RuIr2Co2 (I4/mmm)

This crystal was derived from RuRh2Co2 (I4/mmm; itself made from Co by substitution) by replacing Rh by Ir.

Method
VASP relaxed the cell in PBEsol, with PBE PAW potentials (Co, Ru_pv, Ir), a 500 eV cutoff, Gaussian smearing of 0.1 eV. That geometry also served for r2SCAN+rVV10 (VASP). A copy was also relaxed with the machine-learned potential MACE-MPA-0.

Computing times, on virtual CPUs of a shared server
Method | k-points | One run
PBEsol (VASP) | 13×13×13 | 2.4 min on 4 CPUs
r2SCAN+rVV10 (VASP) | 13×13×13 | 10 min on 8 CPUs
MACE-MPA-0 | n/a | under 1 s on 1 CPU
One run is the wall time to compute the 5-atom cell from scratch, at fixed geometry with those k-points, plus any analysis of its bands, orbitals and charges, which differs between methods.

The density of states is a broadened average over interpolated bands, and can be 20% or more from the value at the Fermi level itself. Bulk RuIr2Co2 was computed with parallel spins. At its relaxed geometry under PBEsol, one antiparallel start ends about 155 meV per magnetic atom higher, and no other order was tried.

Structure
The crystal is tetragonal (I4/mmm). Its primitive cell in POSCAR format:
RuIr2Co2
1.0
0 -2.6553 0
-2.6553 0 0
1.3277 -1.3277 -8.8924
Co Ru Ir
2 1 2
Direct
0.7932 0.2068 0.4136
0.2068 0.7932 0.5864
0 0 0
0.6064 0.3936 0.7872
0.3936 0.6064 0.2128

Properties
Property | PBEsol | MACE-MPA-0 | r2SCAN+rVV10
Formation energy (eV/atom) | 0.030 | 0.034 | n/a
Spin moment per atom (μB) | 0.63 | n/a | 0.81
Volume per atom (Å³) | 12.54 | 13.15 | n/a
Bulk modulus (GPa) | n/a | 294 | n/a
Density of states at E_F (states/eV per atom) | 1.11 | n/a | 0.99

It has no band gap in PBEsol, and the states at the Fermi level are mainly Co d and Ir d.

Stability
At 0 K, MACE-MPA-0 finds no imaginary vibration in a supercell of 80 atoms. In PBEsol it is unstable against its elements.